Tm2NiS4 (Fd-3m)

The starting structure is that of Y2CdSe4 (Fd-3m), with Y replaced by Tm, Cd replaced by Ni, and Se replaced by S.

VASP relaxed the atoms and the lattice in PBE, with PBE PAW potentials (S, Ni_pv, Tm_3), a 520 eV cutoff, Gaussian smearing of 0.05 eV and 4×4×4 k-points along the computed cell's own vectors. The spins are collinear and spin–orbit coupling is left out, so no moment has an orbital part. An atom's moment is the part within a sphere round it, so the atoms' moments needn't add up to the cell's. In a test, such moments on V to Ni lay typically 0.2 to 0.4 μB from measured ordered moments. In a test, a search of spin orders like the one below ended with antiparallel spins for three in four known antiferromagnets, and with parallel ones for seven in eight ferromagnets.

Computing times, on virtual CPUs of a shared Intel Xeon server
Method | k-points | Work | Runs | Total CPU time
PBE (VASP) | 4×4×4 | 1 cell of 14 atoms, relaxed | 7 | 4.9 h
A total includes any relaxation, mostly from another method's geometry, and further runs for band edges, spin states, other properties or references, whose cells and meshes can differ.

The 4f electrons of Tm are frozen in the core, as in Tm³⁺, so no computed moment includes theirs. By Hund's rules the free ion has 7 μB, from spin and orbit together, and a crystal's field can lower that. The PBE formation energy is against the pure elements, each relaxed by the same method. It includes the fitted corrections of Wang et al. (2021) that the Materials Project uses: −0.503 eV for each S. In a test on known compounds, such values lay typically 0.05 eV per atom from measured enthalpies, and over 0.18 in one case of ten. It doesn't show whether the crystal is stable against other compounds.

The crystal is cubic (Fd-3m). Its 14-atom cell in extended XYZ format, in Å:
14
Lattice="0 5.376 5.376 5.376 0 5.376 5.376 5.376 0" pbc="T T T"
S 9.401 6.727 6.727
S 6.727 9.401 6.727
S 6.727 6.727 9.401
S 9.401 9.401 9.401
S 4.039 6.713 6.713
S 6.713 4.039 6.713
S 6.713 6.713 4.039
S 4.039 4.039 4.039
Ni 8.064 8.064 8.064
Ni 5.376 5.376 5.376
Tm 1.344 4.032 4.032
Tm 4.032 1.344 4.032
Tm 4.032 4.032 1.344
Tm 1.344 1.344 1.344

Spin moments in μB, without the 4f electrons of Tm, in the same order of atoms:
PBE: 0.07 0.07 0.07 0.07 −0.07 −0.07 −0.07 −0.07 1.23 −1.23 0.00 0.00 0.00 0.00

Net spin moment of the 14-atom cell, without the 4f electrons of Tm: PBE gives 0.00 μB
Formation energy: PBE gives −1.697 eV/atom
Volume: PBE gives 22.20 Å³ per atom

In PBE the state given has antiparallel spins that cancel, and no gap or one of under 0.1 eV. Its spins started with sizes of 3 μB on Ni. The crystal was first relaxed from a start with parallel spins, and two other patterns of signs were then tried at that geometry. The lower lay 30 meV per atom of Ni below the first state, so it was relaxed in its turn and is the one given. The first had parallel spins, with a net moment of 3.95 μB for this cell. An order that wasn't tried may lie lower. The relaxation kept the symmetry of the atoms and their starting spins. Any distortions of under 0.02 Å were then averaged out.